Relaxed structures: Sc2O3

The crystal structure of Sc2O3 was changed from R-3c to R-3 or P-3m1. The composition was held, and the atoms and the lattice relaxed within each structure's symmetry.

Sc2O3 (R-3), relaxed in PBE (SIESTA):
{"group": "R-3", "cell": {"a": 5.419, "c": 14.815}, "sites": [["O", "18f", 0.0169, 0.3071, 0.5942], ["Sc", "3a", 0, 0, 0], ["Sc", "3b", 0, 0, 0.5], ["Sc", "6c", 0, 0, 0.2994]]}
